Relaxed structures: CaZn2GaAl

In CaZn2GaAl, every Zn atom was replaced by Cu, In or Au. Each began in the structure of CaZn2GaAl, and the atoms and the lattice relaxed within its symmetry.

CaZn2GaAl (I-4m2), relaxed in PBEsol (our DFT code):
{"group": "I-4m2", "cell": {"a": 4.043, "c": 11.284}, "sites": [["Al", "2c", 0, 0.5, 0.25], ["Ca", "2a", 0, 0, 0], ["Ga", "2d", 0, 0.5, 0.75], ["Zn", "4e", 0, 0, 0.3924]]}

CaZn2GaAl (I-4m2), relaxed in PBEsol+D3(BJ) (GPAW):
{"group": "I-4m2", "cell": {"a": 3.993, "c": 11.164}, "sites": [["Al", "2c", 0, 0.5, 0.25], ["Ca", "2a", 0, 0, 0], ["Ga", "2d", 0, 0.5, 0.75], ["Zn", "4e", 0, 0, 0.3928]]}

CaZn2GaAl (I-4m2), relaxed in MS0 (VASP):
{"group": "I-4m2", "cell": {"a": 4.101, "c": 11.165}, "sites": [["Al", "2c", 0, 0.5, 0.25], ["Ca", "2a", 0, 0, 0], ["Ga", "2d", 0, 0.5, 0.75], ["Zn", "4e", 0, 0, 0.3906]]}

CaZn2GaAl (I-4m2), relaxed in r2SCAN+SOC (our DFT code):
{"group": "I-4m2", "cell": {"a": 4.082, "c": 11.261}, "sites": [["Al", "2c", 0, 0.5, 0.25], ["Ca", "2a", 0, 0, 0], ["Ga", "2d", 0, 0.5, 0.75], ["Zn", "4e", 0, 0, 0.3913]]}

CaZn2GaAl (I-4m2), relaxed in HSE06 (our DFT code):
{"group": "I-4m2", "cell": {"a": 4.05, "c": 11.756}, "sites": [["Al", "2c", 0, 0.5, 0.25], ["Ca", "2a", 0, 0, 0], ["Ga", "2d", 0, 0.5, 0.75], ["Zn", "4e", 0, 0, 0.3932]]}

CaCu2GaAl (I-4m2), relaxed in PBEsol (our DFT code):
{"group": "I-4m2", "cell": {"a": 4.035, "c": 10.585}, "sites": [["Al", "2c", 0, 0.5, 0.25], ["Ca", "2a", 0, 0, 0], ["Cu", "4e", 0, 0, 0.3854], ["Ga", "2d", 0, 0.5, 0.75]]}

CaCu2GaAl (I-4m2), relaxed in PBEsol+D3(BJ) (GPAW):
{"group": "I-4m2", "cell": {"a": 3.975, "c": 10.523}, "sites": [["Al", "2c", 0, 0.5, 0.25], ["Ca", "2a", 0, 0, 0], ["Cu", "4e", 0, 0, 0.3868], ["Ga", "2d", 0, 0.5, 0.75]]}

CaCu2GaAl (I-4m2), relaxed in r2SCAN+SOC (our DFT code):
{"group": "I-4m2", "cell": {"a": 4.08, "c": 10.533}, "sites": [["Al", "2c", 0, 0.5, 0.25], ["Ca", "2a", 0, 0, 0], ["Cu", "4e", 0, 0, 0.3836], ["Ga", "2d", 0, 0.5, 0.75]]}

CaCu2GaAl (I-4m2), relaxed in HSE06 (our DFT code):
{"group": "I-4m2", "cell": {"a": 4.093, "c": 10.781}, "sites": [["Al", "2c", 0, 0.5, 0.25], ["Ca", "2a", 0, 0, 0], ["Cu", "4e", 0, 0, 0.3839], ["Ga", "2d", 0, 0.5, 0.75]]}

CaIn2GaAl (I-4m2), unstable to distortion according to a learned potential, relaxed in PBEsol (our DFT code):
{"group": "I-4m2", "cell": {"a": 4.518, "c": 11.722}, "sites": [["Al", "2c", 0, 0.5, 0.25], ["Ca", "2a", 0, 0, 0], ["Ga", "2d", 0, 0.5, 0.75], ["In", "4e", 0, 0, 0.3833]]}

CaIn2GaAl (I-4m2), unstable to distortion according to a learned potential, relaxed in PBEsol+D3(BJ) (GPAW):
{"group": "I-4m2", "cell": {"a": 4.44, "c": 11.596}, "sites": [["Al", "2c", 0, 0.5, 0.25], ["Ca", "2a", 0, 0, 0], ["Ga", "2d", 0, 0.5, 0.75], ["In", "4e", 0, 0, 0.384]]}

CaIn2GaAl (I-4m2), unstable to distortion according to a learned potential, relaxed in r2SCAN+SOC (our DFT code):
{"group": "I-4m2", "cell": {"a": 4.556, "c": 11.727}, "sites": [["Al", "2c", 0, 0.5, 0.25], ["Ca", "2a", 0, 0, 0], ["Ga", "2d", 0, 0.5, 0.75], ["In", "4e", 0, 0, 0.3825]]}

CaIn2GaAl (I-4m2), unstable to distortion according to a learned potential, relaxed in HSE06 (our DFT code):
{"group": "I-4m2", "cell": {"a": 4.582, "c": 11.779}, "sites": [["Al", "2c", 0, 0.5, 0.25], ["Ca", "2a", 0, 0, 0], ["Ga", "2d", 0, 0.5, 0.75], ["In", "4e", 0, 0, 0.3825]]}

CaAu2GaAl (I-4m2), relaxed in PBEsol+D3(BJ) (GPAW):
{"group": "I-4m2", "cell": {"a": 4.063, "c": 11.713}, "sites": [["Al", "2c", 0, 0.5, 0.25], ["Au", "4e", 0, 0, 0.3846], ["Ca", "2a", 0, 0, 0], ["Ga", "2d", 0, 0.5, 0.75]]}

CaAu2GaAl (I-4m2), relaxed in MS0 (VASP):
{"group": "I-4m2", "cell": {"a": 4.163, "c": 11.546}, "sites": [["Al", "2c", 0, 0.5, 0.25], ["Au", "4e", 0, 0, 0.3818], ["Ca", "2a", 0, 0, 0], ["Ga", "2d", 0, 0.5, 0.75]]}

CaAu2GaAl (I-4m2), relaxed in r2SCAN+SOC (our DFT code):
{"group": "I-4m2", "cell": {"a": 4.177, "c": 11.535}, "sites": [["Al", "2c", 0, 0.5, 0.25], ["Au", "4e", 0, 0, 0.3811], ["Ca", "2a", 0, 0, 0], ["Ga", "2d", 0, 0.5, 0.75]]}

CaAu2GaAl (I-4m2), relaxed in HSE06 (our DFT code):
{"group": "I-4m2", "cell": {"a": 4.231, "c": 11.531}, "sites": [["Al", "2c", 0, 0.5, 0.25], ["Au", "4e", 0, 0, 0.3801], ["Ca", "2a", 0, 0, 0], ["Ga", "2d", 0, 0.5, 0.75]]}

CaAu2GaAl (I-4m2), held on the lattice of CaZn2GaAl, relaxed in r2SCAN (our DFT code):
{"group": "I-4m2", "cell": {"a": 4.083, "c": 11.257}, "sites": [["Al", "2c", 0, 0.5, 0.25], ["Au", "4e", 0, 0, 0.3822], ["Ca", "2a", 0, 0, 0], ["Ga", "2d", 0, 0.5, 0.75]]}

CaAu2GaAl (I-4m2), held on the lattice of CaZn2GaAl, relaxed in PBEsol (our DFT code):
{"group": "I-4m2", "cell": {"a": 4.043, "c": 11.283}, "sites": [["Al", "2c", 0, 0.5, 0.25], ["Au", "4e", 0, 0, 0.3835], ["Ca", "2a", 0, 0, 0], ["Ga", "2d", 0, 0.5, 0.75]]}

CaAu2GaAl (I-4m2), held on the lattice of CaZn2GaAl, relaxed in PBEsol+D3(BJ) (GPAW):
{"group": "I-4m2", "cell": {"a": 3.993, "c": 11.164}, "sites": [["Al", "2c", 0, 0.5, 0.25], ["Au", "4e", 0, 0, 0.384], ["Ca", "2a", 0, 0, 0], ["Ga", "2d", 0, 0.5, 0.75]]}

CaAu2GaAl (I-4m2), held on the lattice of CaZn2GaAl, relaxed in r2SCAN+SOC (our DFT code):
{"group": "I-4m2", "cell": {"a": 4.083, "c": 11.257}, "sites": [["Al", "2c", 0, 0.5, 0.25], ["Au", "4e", 0, 0, 0.3821], ["Ca", "2a", 0, 0, 0], ["Ga", "2d", 0, 0.5, 0.75]]}

CaAu2GaAl (I-4m2), held on the lattice of CaZn2GaAl, relaxed in HSE06 (our DFT code):
{"group": "I-4m2", "cell": {"a": 4.051, "c": 11.759}, "sites": [["Al", "2c", 0, 0.5, 0.25], ["Au", "4e", 0, 0, 0.3846], ["Ca", "2a", 0, 0, 0], ["Ga", "2d", 0, 0.5, 0.75]]}
